Relaxed structures: WPdNi2Ge2

One point defect at a time was put into WPdNi2Ge2: Pd-on-Ni antisite; Ge-on-Pd antisite; B interstitial. The perfect cell has 24 atoms. Its lattice was held, and the atoms relaxed.

A neutral Pd-on-Ni antisite in WPdNi2Ge2 (P4mm), 24-atom cell, relaxed in r2SCAN:
{"group": "Imm2", "cell": {"a": 7.227, "b": 7.227, "c": 12.457}, "sites": [["Ge", "4c", 0.2363, 0, 0.6285], ["Ge", "4c", 0.2468, 0, 0.1236], ["Ge", "4d", 0, 0.2471, 0.8716], ["Ge", "4d", 0, 0.2491, 0.3742], ["Ni", "2a", 0, 0, 0.4971], ["Ni", "2a", 0, 0, 0.9968], ["Ni", "2b", 0, 0.5, 0.4972], ["Ni", "8e", 0.246, 0.2535, 0.4967], ["Pd", "2b", 0, 0.5, 0.0048], ["Pd", "4d", 0, 0.2475, 0.1787], ["Pd", "4d", 0, 0.2583, 0.6755], ["W", "4c", 0.2479, 0, 0.3265], ["W", "4c", 0.2485, 0.5, 0.3301]]}

A neutral Pd-on-Ni antisite in WPdNi2Ge2 (P4mm), 24-atom cell, relaxed in PBEsol:
{"group": "Imm2", "cell": {"a": 7.19, "b": 7.19, "c": 12.432}, "sites": [["Ge", "4c", 0.2363, 0, 0.6283], ["Ge", "4c", 0.2463, 0, 0.1237], ["Ge", "4d", 0, 0.2469, 0.8717], ["Ge", "4d", 0, 0.2493, 0.3744], ["Ni", "2a", 0, 0, 0.497], ["Ni", "2a", 0, 0, 0.9969], ["Ni", "2b", 0, 0.5, 0.4977], ["Ni", "8e", 0.2462, 0.2534, 0.4972], ["Pd", "2b", 0, 0.5, 0.0044], ["Pd", "4d", 0, 0.2485, 0.1788], ["Pd", "4d", 0, 0.2585, 0.6757], ["W", "4c", 0.2478, 0, 0.326], ["W", "4c", 0.2481, 0.5, 0.3292]]}

A neutral Pd-on-Ni antisite in WPdNi2Ge2 (P4mm), 24-atom cell, relaxed in r2SCAN+rVV10:
{"group": "Imm2", "cell": {"a": 7.198, "b": 7.198, "c": 12.435}, "sites": [["Ge", "4c", 0.2363, 0, 0.6284], ["Ge", "4c", 0.2467, 0, 0.1236], ["Ge", "4d", 0, 0.247, 0.8716], ["Ge", "4d", 0, 0.2491, 0.3742], ["Ni", "2a", 0, 0, 0.4972], ["Ni", "2a", 0, 0, 0.9969], ["Ni", "2b", 0, 0.5, 0.4974], ["Ni", "8e", 0.246, 0.2535, 0.4969], ["Pd", "2b", 0, 0.5, 0.0047], ["Pd", "4d", 0, 0.2478, 0.1786], ["Pd", "4d", 0, 0.2583, 0.6755], ["W", "4c", 0.248, 0, 0.3263], ["W", "4c", 0.2484, 0.5, 0.3297]]}

A neutral Ge-on-Pd antisite in WPdNi2Ge2 (P4mm), 24-atom cell, relaxed in r2SCAN:
{"group": "I4mm", "cell": {"a": 7.227, "c": 12.457}, "sites": [["Ge", "2a", 0, 0, 0.2179], ["Ge", "2a", 0, 0, 0.4202], ["Ge", "2a", 0, 0, 0.8643], ["Ge", "4b", 0, 0.5, 0.3718], ["Ge", "8c", 0.2403, 0.2403, 0.1217], ["Ni", "8d", 0, 0.2447, 0.9871], ["Ni", "8d", 0, 0.2701, 0.5096], ["Pd", "2a", 0, 0, 0.6731], ["Pd", "4b", 0, 0.5, 0.1769], ["W", "8c", 0.2284, 0.2284, 0.3246]]}

A neutral Ge-on-Pd antisite in WPdNi2Ge2 (P4mm), 24-atom cell, relaxed in PBEsol:
{"group": "I4mm", "cell": {"a": 7.19, "c": 12.432}, "sites": [["Ge", "2a", 0, 0, 0.2148], ["Ge", "2a", 0, 0, 0.4182], ["Ge", "2a", 0, 0, 0.864], ["Ge", "4b", 0, 0.5, 0.3722], ["Ge", "8c", 0.2407, 0.2407, 0.1221], ["Ni", "8d", 0, 0.2447, 0.9876], ["Ni", "8d", 0, 0.2695, 0.5097], ["Pd", "2a", 0, 0, 0.673], ["Pd", "4b", 0, 0.5, 0.1774], ["W", "8c", 0.2293, 0.2293, 0.3245]]}

A neutral Ge-on-Pd antisite in WPdNi2Ge2 (P4mm), 24-atom cell, relaxed in r2SCAN+rVV10:
{"group": "I4mm", "cell": {"a": 7.198, "c": 12.435}, "sites": [["Ge", "2a", 0, 0, 0.2168], ["Ge", "2a", 0, 0, 0.419], ["Ge", "2a", 0, 0, 0.8643], ["Ge", "4b", 0, 0.5, 0.3719], ["Ge", "8c", 0.2406, 0.2406, 0.1219], ["Ni", "8d", 0, 0.2448, 0.9876], ["Ni", "8d", 0, 0.2696, 0.5095], ["Pd", "2a", 0, 0, 0.6732], ["Pd", "4b", 0, 0.5, 0.1769], ["W", "8c", 0.2293, 0.2293, 0.3246]]}

A neutral B interstitial in WPdNi2Ge2 (P4mm), 24-atom cell, relaxed in r2SCAN:
25
Lattice="0 7.2272 0 -7.2272 0 0 3.6136 3.6136 6.2284" pbc="T T T"
Ni -1.879 3.614 0.187
Ge -5.493 1.693 1.515
Ge -1.879 1.664 1.493
Ge -5.493 5.535 1.515
Ge -1.879 5.563 1.493
Pd -3.991 3.614 2.233
Pd 0.233 3.614 2.233
Pd -3.687 7.227 2.232
Pd -0.071 7.227 2.232
B -1.879 3.614 2.377
W -1.879 5.276 3.998
W -1.879 9.178 3.998
W 1.735 5.557 4.087
W 1.735 8.898 4.087
Ge -3.761 3.614 4.673
Ge 0.003 3.614 4.673
Ge -3.622 7.227 4.696
Ge -0.136 7.227 4.696
Ni -1.879 3.614 6.13
Ni 1.735 3.614 6.127
Ni -0.077 5.418 6.192
Ni 3.546 5.418 6.192
Ni -1.879 7.227 6.188
Ni -0.077 9.037 6.192
Ni 3.546 9.037 6.192

A neutral B interstitial in WPdNi2Ge2 (P4mm), 24-atom cell, relaxed in PBEsol:
25
Lattice="0 7.1895 0 -7.1895 0 0 3.5948 3.5948 6.216" pbc="T T T"
Ni -1.869 3.595 0.19
Ge -1.869 1.646 1.491
Ge -5.464 1.675 1.512
Ge -5.464 5.514 1.512
Ge -1.869 5.544 1.491
Pd -3.968 3.595 2.224
Pd 0.23 3.595 2.224
Pd -3.664 7.19 2.233
Pd -0.075 7.19 2.233
B -1.869 3.595 2.381
W -1.869 5.262 3.987
W -1.869 9.117 3.987
W 1.725 5.537 4.07
W 1.725 8.842 4.07
Ge -3.742 3.595 4.652
Ge 0.003 3.595 4.652
Ge -3.598 7.19 4.694
Ge -0.14 7.19 4.694
Ni -1.869 3.595 6.106
Ni 1.725 3.595 6.105
Ni -0.076 5.386 6.183
Ni 3.527 5.386 6.183
Ni -1.869 7.19 6.194
Ni -0.076 8.993 6.183
Ni 3.527 8.993 6.183

A neutral B interstitial in WPdNi2Ge2 (P4mm), 24-atom cell, relaxed in r2SCAN+rVV10:
25
Lattice="0 7.1982 0 -7.1982 0 0 3.5991 3.5991 6.2177" pbc="T T T"
Ni -1.872 3.599 0.183
Ge -5.471 1.682 1.511
Ge -1.872 1.657 1.49
Ge -5.471 5.516 1.511
Ge -1.872 5.541 1.49
Pd -3.977 3.599 2.226
Pd 0.234 3.599 2.226
Pd -3.672 7.198 2.229
Pd -0.071 7.198 2.229
B -1.872 3.599 2.379
W -1.872 5.265 3.992
W -1.872 9.131 3.992
W 1.728 5.532 4.077
W 1.728 8.865 4.077
Ge -3.745 3.599 4.662
Ge 0.002 3.599 4.662
Ge -3.608 7.198 4.69
Ge -0.135 7.198 4.69
Ni -1.872 3.599 6.114
Ni 1.728 3.599 6.117
Ni -0.076 5.395 6.184
Ni 3.531 5.395 6.184
Ni -1.872 7.198 6.183
Ni -0.076 9.001 6.184
Ni 3.531 9.001 6.184
